Computed properties of RbLiPbCl6 (P312)

The starting structure is a calculated one from the Alexandria database (agm005089951).

We optimised the atoms and lattice with plane-wave HSE06 in VASP, keeping the symmetry. For comparison we relaxed it with r2SCAN (VASP), the machine-learned potential PET-MAD-S 1.6 and PBEsol (Quantum ESPRESSO).

Computing times, on virtual CPUs of a shared AMD EPYC server
Method | k-points | One run
HSE06 (VASP) | 2×2×2 | not given
PBEsol (Quantum ESPRESSO) | 4×4×3 | 3 min on 2 CPUs
r2SCAN (VASP) | 4×4×3 | not given
HSEsol (VASP) | 2×2×2 | not given
PET-MAD-S 1.6 | n/a | under 1 s on 1 CPU
One run is the wall time to compute the 9-atom cell from scratch, at fixed geometry with those k-points, plus any analysis of its bands, orbitals and charges, which differs between methods. Semilocal runs correct the energies, forces and stresses of HSE06 (VASP) for a coarse k-mesh, and a single run's time leaves them out.

Spin-orbit coupling is left out of the properties listed below, though the crystal holds Pb. The HSE06 k-mesh is coarse, which can put its gap about 0.1 eV off.

The crystal is trigonal (P312). Its primitive cell in fractional coordinates:
a, b, c = 6.671, 6.671, 7.369 Å; α, β, γ = 90°, 90°, 120°
Li 0.3333 0.6667 0.5
Cl 0.3745 0.0061 0.6973
Cl 0.9939 0.3684 0.6973
Cl 0.6316 0.6255 0.6973
Cl 0.9939 0.6255 0.3027
Cl 0.6316 0.0061 0.3027
Cl 0.3745 0.3684 0.3027
Rb 0 0 0
Pb 0.6667 0.3333 0.5

Rb has 6 Cl at 3.33 Å; Li has 6 Cl at 2.59 Å; Pb has 6 Cl at 2.53 Å.

Property | Method and value
Band gap (eV) | HSE06 gives 3.09, r2SCAN gives 2.10, PBEsol gives 1.75
Formation energy (eV/atom) | HSE06 gives −1.297, r2SCAN gives −1.447, PET-MAD-S 1.6 gives −1.479, PBEsol gives −1.289
Volume per atom (Å³) | HSE06 gives 31.56, r2SCAN gives 30.89, PET-MAD-S 1.6 gives 31.26, PBEsol gives 30.37
Bulk modulus (GPa) | PET-MAD-S 1.6 gives 14, PBEsol gives 13
Harmonic-mean electron mass (m_e) | r2SCAN gives 1.217, PBEsol gives 1.015
Shear modulus (GPa) | PET-MAD-S 1.6 gives 7, PBEsol gives 6

In HSE06 the gap is nearly direct; the conduction edge is mainly Cl p and Pb s.

At 0 K, PBEsol finds no imaginary vibration at the zone centre.